Relaxed structures: Ti2SiGe

In Ti2SiGe, every Ti atom was replaced by Zr, Ta or W. Each began in the structure of Ti2SiGe, and the atoms and the lattice relaxed within its symmetry.

Zr2SiGe (Pmmm), unstable to distortion according to a learned potential, relaxed in r2SCAN (VASP):
{"group": "Pmmm", "cell": {"a": 3.793, "b": 3.95, "c": 5.031}, "sites": [["Ge", "1b", 0.5, 0, 0], ["Si", "1h", 0.5, 0.5, 0.5], ["Zr", "1c", 0, 0, 0.5], ["Zr", "1e", 0, 0.5, 0]]}

W2SiGe (Pmmm), unstable to distortion according to a learned potential, relaxed in PBE (VASP):
{"group": "Pmmm", "cell": {"a": 3.24, "b": 4.042, "c": 4.666}, "sites": [["Ge", "1g", 0, 0.5, 0.5], ["Si", "1f", 0.5, 0.5, 0], ["W", "1a", 0, 0, 0], ["W", "1d", 0.5, 0, 0.5]]}

Zr2SiGe (Pmmm), held on the lattice of Ti2SiGe, relaxed in r2SCAN (VASP):
{"group": "Pmmm", "cell": {"a": 3.653, "b": 3.775, "c": 4.425}, "sites": [["Ge", "1g", 0, 0.5, 0.5], ["Si", "1f", 0.5, 0.5, 0], ["Zr", "1a", 0, 0, 0], ["Zr", "1d", 0.5, 0, 0.5]]}

Zr2SiGe (Pmmm), held on the lattice of Ti2SiGe, relaxed in PBE (VASP):
{"group": "Pmmm", "cell": {"a": 3.666, "b": 3.794, "c": 4.439}, "sites": [["Ge", "1g", 0, 0.5, 0.5], ["Si", "1f", 0.5, 0.5, 0], ["Zr", "1a", 0, 0, 0], ["Zr", "1d", 0.5, 0, 0.5]]}
